Relaxed structures: Fe2SiO4

In Fe2SiO4, one Si atom in 4 was replaced by Al or Ge. All runs used one cell of 28 atoms, in which the atoms and the lattice relaxed.

Al substituting for Si in Fe2SiO4 (Fd-3m), 1 in 4, spin-polarized, relaxed in PBE (VASP):
{"group": "P-4m2", "cell": {"a": 5.859, "c": 8.266}, "sites": [["Al", "1d", 0, 0, 0.5], ["Fe", "4j", 0, 0.2689, 0.1305], ["Fe", "4k", 0.2564, 0.5, 0.3843], ["O", "4j", 0, 0.2511, 0.3754], ["O", "4j", 0, 0.265, 0.8733], ["O", "4k", 0.2307, 0.5, 0.6408], ["O", "4k", 0.2709, 0.5, 0.1171], ["Si", "1b", 0.5, 0.5, 0], ["Si", "2g", 0, 0.5, 0.7589]]}

Ge substituting for Si in Fe2SiO4 (Fd-3m), 1 in 4, spin-polarized, relaxed in PBE (VASP):
{"group": "P-4m2", "cell": {"a": 5.871, "c": 8.296}, "sites": [["Fe", "4j", 0, 0.2511, 0.1209], ["Fe", "4k", 0.2634, 0.5, 0.377], ["Ge", "1d", 0, 0, 0.5], ["O", "4j", 0, 0.2504, 0.3749], ["O", "4j", 0, 0.2675, 0.8662], ["O", "4k", 0.229, 0.5, 0.6346], ["O", "4k", 0.2686, 0.5, 0.116], ["Si", "1b", 0.5, 0.5, 0], ["Si", "2g", 0, 0.5, 0.7519]]}
